Relaxed structures: ZrTiO4

In ZrTiO4, every O atom was replaced by S or Se. Each began in the structure of ZrTiO4, and the atoms and the lattice relaxed within its symmetry.

ZrTiO4 (I-4m2), relaxed in PW91 (ABINIT):
{"group": "I-4m2", "cell": {"a": 3.912, "c": 10.25}, "sites": [["O", "4e", 0, 0, 0.2131], ["O", "4f", 0, 0.5, 0.5564], ["Ti", "2d", 0, 0.5, 0.75], ["Zr", "2a", 0, 0, 0]]}

ZrTiS4 (I-4m2), unstable to distortion according to a learned potential, relaxed in LDA (Quantum ESPRESSO):
{"group": "I-4m2", "cell": {"a": 4.895, "c": 10.202}, "sites": [["S", "4e", 0, 0, 0.2457], ["S", "4f", 0, 0.5, 0.5181], ["Ti", "2d", 0, 0.5, 0.75], ["Zr", "2a", 0, 0, 0]]}

ZrTiS4 (I-4m2), unstable to distortion according to a learned potential, relaxed in PW91 (SIESTA):
{"group": "I-4m2", "cell": {"a": 4.995, "c": 10.842}, "sites": [["S", "4e", 0, 0, 0.2351], ["S", "4f", 0, 0.5, 0.528], ["Ti", "2d", 0, 0.5, 0.75], ["Zr", "2a", 0, 0, 0]]}

ZrTiSe4 (I-4m2), unstable to distortion according to a learned potential, relaxed in LDA (Quantum ESPRESSO):
{"group": "I-4m2", "cell": {"a": 5.138, "c": 10.311}, "sites": [["Se", "4e", 0, 0, 0.2547], ["Se", "4f", 0, 0.5, 0.5068], ["Ti", "2d", 0, 0.5, 0.75], ["Zr", "2a", 0, 0, 0]]}

ZrTiSe4 (I-4m2), unstable to distortion according to a learned potential, relaxed in PW91 (ABINIT):
{"group": "I-4m2", "cell": {"a": 5.246, "c": 11.034}, "sites": [["Se", "4e", 0, 0, 0.2418], ["Se", "4f", 0, 0.5, 0.5198], ["Ti", "2d", 0, 0.5, 0.75], ["Zr", "2a", 0, 0, 0]]}
